Relaxed structures: Ag3PSe4

The amount of V in Ag3PSe4 was varied, by putting it in place of one Ag atom (site 1 of 2) in cells of 32 and 16 atoms. In each cell the atoms and the lattice relaxed.

Ag3PSe4 (Pmn21), relaxed in LDA (CP2K):
{"group": "Pmn2_1", "cell": {"a": 7.764, "b": 7.228, "c": 6.47}, "sites": [["Ag", "2a", 0, 0.165, 0.061], ["Ag", "4b", 0.2003, 0.2813, 0.4327], ["P", "2a", 0, 0.7999, 0.4577], ["Se", "2a", 0, 0.0668, 0.6348], ["Se", "2a", 0, 0.8128, 0.1116], ["Se", "4b", 0.2295, 0.632, 0.5535]]}

V substituting for Ag (site 1 of 2) in Ag3PSe4 (Pmn21), 8.33% V, relaxed in r2SCAN (our DFT code):
32
Lattice="0 -7.5392 -6.8031 0 7.3405 -6.5828 7.8407 -0.0994 -6.693" pbc="T T T"
Ag 6.211 -2.413 -16.36
Se 4.016 0.399 -14.122
Se 5.625 -2.877 -13.829
Se 6.029 4.621 -13.728
P 3.906 -1.599 -13.133
Ag 5.495 -5.567 -12.901
Ag 2.345 1.873 -12.791
Ag 5.68 2.003 -12.839
Se 0 -1.072 -11.291
Se 3.953 -1.555 -10.894
Se 3.888 5.885 -10.784
Se 6.069 -4.791 -10.477
Ag 4.046 -6.457 -10.351
Se 1.819 -4.958 -10.394
Se 1.771 2.649 -10.366
Se 6.022 2.482 -10.284
Ag 3.794 0.983 -10.24
P 0 1.368 -9.794
Ag 1.63 -2.313 -9.667
Ag 6.349 -2.183 -9.65
Ag 1.492 5.257 -9.54
Se 0 -6.415 -7.617
Se 0 1.254 -7.531
Se 3.825 0.499 -7.429
Ag 0 -1.339 -7.309
Se 2.216 -2.778 -7.136
Se 1.811 4.72 -7.035
V 0 6.142 -6.703
P 3.935 -1.5 -6.44
Ag 2.161 2.103 -6.146
Se 0 -0.468 -4.335
P 0 1.383 -3.116

V substituting for Ag (site 1 of 2) in Ag3PSe4 (Pmn21), 8.33% V, relaxed in PBEsol (our DFT code):
32
Lattice="0 -7.375 -6.6008 0 7.2736 -6.49 7.7572 -0.0507 -6.5454" pbc="T T T"
Ag 6.136 -2.235 -15.961
Se 3.978 0.462 -13.885
Se 5.62 -2.775 -13.469
Se 5.976 4.575 -13.436
P 3.864 -1.515 -12.809
Ag 5.431 -5.395 -12.648
Ag 2.326 1.929 -12.592
Ag 5.557 2.023 -12.575
Se 0 -0.982 -11.014
Se 3.921 -1.428 -10.549
Se 3.836 5.896 -10.493
Ag 3.981 -6.21 -10.165
Se 5.998 -4.619 -10.239
Se 1.759 2.705 -10.184
Se 1.813 -4.763 -10.141
Ag 3.777 1.114 -10.11
Se 5.944 2.562 -10.086
P 0 1.401 -9.619
Ag 1.621 -2.184 -9.416
Ag 6.297 -2.033 -9.37
Ag 1.46 5.291 -9.314
Se 0 -6.24 -7.334
Se 3.779 0.513 -7.339
Se 0 1.287 -7.346
Ag 0 -1.264 -7.131
Se 2.137 -2.724 -6.923
Se 1.781 4.626 -6.89
V 0 6.075 -6.634
P 3.893 -1.464 -6.263
Ag 2.2 2.074 -6.03
Se 0 -0.473 -4.287
P 0 1.389 -3.051

V substituting for Ag (site 1 of 2) in Ag3PSe4 (Pmn21), 8.33% V, relaxed in HSE06 (our DFT code):
32
Lattice="0 -7.5762 -6.9321 0 7.3455 -6.6734 7.8463 -0.1153 -6.8028" pbc="T T T"
Ag 6.144 -2.57 -16.719
Se 3.973 0.446 -14.269
Se 5.582 -2.839 -14.131
Se 5.952 4.711 -13.94
P 3.875 -1.58 -13.397
Ag 5.641 -5.527 -13.133
Ag 5.783 2.065 -13.077
Ag 2.205 1.934 -13.004
Se 0 -1.15 -11.484
Se 3.944 -1.599 -11.179
Se 3.902 5.862 -11.05
Se 1.828 -5.081 -10.61
Se 6.073 -4.895 -10.644
Se 6.019 2.379 -10.48
Se 1.773 2.565 -10.514
Ag 4.076 -6.608 -10.347
Ag 3.771 0.853 -10.218
Ag 1.702 -2.454 -9.917
P 0 1.303 -9.92
Ag 6.281 -2.322 -9.846
Ag 1.565 5.139 -9.717
Se 0 -6.418 -7.816
Se 0 1.279 -7.657
Se 3.873 0.562 -7.466
Se 2.265 -2.724 -7.328
Ag 0 -1.313 -7.299
Se 1.895 4.826 -7.138
V 0 6.214 -6.762
P 3.971 -1.465 -6.594
Ag 2.063 2.181 -6.274
Se 0 -0.541 -4.291
P 0 1.35 -3.165

V substituting for Ag (site 1 of 2) in Ag3PSe4 (Pmn21), 8.33% V, relaxed in LDA (CP2K):
32
Lattice="0 -7.3083 -6.5306 0 7.2294 -6.4452 7.6935 -0.0394 -6.4879" pbc="T T T"
Ag 6.096 -2.195 -15.805
Se 3.954 0.472 -13.796
Se 5.582 -2.757 -13.331
Se 5.922 4.559 -13.324
P 3.832 -1.488 -12.688
Ag 5.377 -5.336 -12.541
Ag 2.317 1.932 -12.499
Ag 5.489 2.049 -12.484
Se 0 -0.943 -10.907
Se 3.882 -1.396 -10.426
Se 3.811 5.873 -10.383
Ag 3.936 -6.132 -10.081
Se 5.945 -4.563 -10.138
Se 1.748 2.706 -10.096
Se 1.801 -4.69 -10.049
Ag 3.758 1.137 -10.039
Se 5.893 2.579 -10.006
P 0 1.404 -9.527
Ag 1.597 -2.156 -9.317
Ag 6.243 -2.014 -9.298
Ag 1.451 5.255 -9.255
Se 3.739 0.512 -7.308
Se 0 1.286 -7.26
Se 0 -6.171 -7.235
Ag 0 -1.252 -7.054
Se 2.111 -2.717 -6.843
Se 1.772 4.598 -6.836
V 0 6.045 -6.588
P 3.861 -1.449 -6.2
Ag 2.205 2.089 -5.996
Se 0 -0.472 -4.272
P 0 1.384 -3.025

V substituting for Ag (site 1 of 2) in Ag3PSe4 (Pmn21), 16.7% V, relaxed in r2SCAN (our DFT code):
16
Lattice="0 0.4975 6.9519 0 7.1517 0.5545 -8.28 0 0" pbc="T T T"
Ag -6.267 2.417 0.668
Ag -2.013 2.417 0.668
P -4.14 6.165 0.898
Se 0 6.088 2.513
Se -4.14 6.121 3.12
Se -6.439 2.485 3.266
Se -1.841 2.485 3.266
P 0 1.328 3.943
Ag -4.14 1.217 3.987
Ag -6.417 4.982 4.022
Ag -1.863 4.982 4.022
Se 0 1.751 6.239
Se -4.14 1.633 6.628
Se -6.396 5.422 6.604
Se -1.884 5.422 6.604
V 0 6.54 7.255

V substituting for Ag (site 1 of 2) in Ag3PSe4 (Pmn21), 16.7% V, relaxed in PBEsol (our DFT code):
16
Lattice="0 0.4144 6.8392 0 6.9978 0.4711 -8.1398 0 0" pbc="T T T"
Ag -6.092 2.314 0.648
Ag -2.048 2.314 0.648
P -4.07 5.934 0.726
Se 0 6.004 2.46
Se -4.07 5.877 2.975
Se -6.302 2.429 3.191
Se -1.838 2.429 3.191
Ag -4.07 1.128 3.814
P 0 1.242 3.862
Ag -6.332 4.897 3.95
Ag -1.808 4.897 3.95
Se 0 1.748 6.152
Se -4.07 1.49 6.42
Se -6.277 5.206 6.501
Se -1.862 5.206 6.501
V 0 6.403 7.085

V substituting for Ag (site 1 of 2) in Ag3PSe4 (Pmn21), 16.7% V, relaxed in HSE06 (our DFT code):
16
Lattice="0 0.4606 6.9149 0 7.306 0.5025 -8.3062 0 0" pbc="T T T"
Ag -6.31 2.409 0.633
Ag -1.997 2.409 0.633
P -4.153 6.288 0.829
Se 0 6.226 2.478
Se -4.153 6.279 3.044
Se -6.476 2.579 3.244
Se -1.83 2.579 3.244
Ag -4.153 1.273 3.905
P 0 1.397 3.853
Ag -6.4 5.096 3.98
Ag -1.906 5.096 3.98
Se 0 1.644 6.165
Se -4.153 1.552 6.579
Se -6.443 5.472 6.598
Se -1.863 5.472 6.598
V 0 6.6 7.21

V substituting for Ag (site 1 of 2) in Ag3PSe4 (Pmn21), 16.7% V, relaxed in LDA (CP2K):
16
Lattice="0 0.2102 6.8163 0 7.0582 0.2548 -7.7972 0 0" pbc="T T T"
Ag -5.88 2.25 0.592
Ag -1.917 2.25 0.592
P -3.899 5.916 0.643
Se 0 6.1 2.149
Se -3.899 5.843 2.888
Se -5.978 2.538 3.113
Se -1.819 2.538 3.113
P 0 1.282 3.627
Ag -3.899 1.09 3.794
Ag -6.285 5.017 3.88
Ag -1.512 5.017 3.88
Se 0 1.38 5.975
Se -3.899 1.162 6.395
Se -5.922 4.876 6.375
Se -1.875 4.876 6.375
V 0 6.123 6.758
